Relaxed structures: VSi2

In VSi2, every V atom was replaced by Zr, Nb, Hf or Ta. Each began in the structure of VSi2, and the atoms and the lattice relaxed within its symmetry.

VSi2 (Fddd), relaxed in PBE:
{"group": "Fddd", "origin": 2, "cell": {"a": 4.546, "b": 8.025, "c": 8.41}, "sites": [["Si", "16f", 0.125, 0.2856, 0.125], ["V", "8b", 0.125, 0.125, 0.625]]}

TaSi2 (Fddd), relaxed in PBE:
{"group": "Fddd", "origin": 2, "cell": {"a": 4.8, "b": 8.532, "c": 8.661}, "sites": [["Si", "16f", 0.125, 0.2758, 0.125], ["Ta", "8b", 0.125, 0.125, 0.625]]}

HfSi2 (Fddd), held on the lattice of VSi2, relaxed in PBE:
{"group": "Fddd", "origin": 2, "cell": {"a": 4.546, "b": 8.025, "c": 8.41}, "sites": [["Hf", "8b", 0.125, 0.125, 0.625], ["Si", "16f", 0.125, 0.285, 0.125]]}
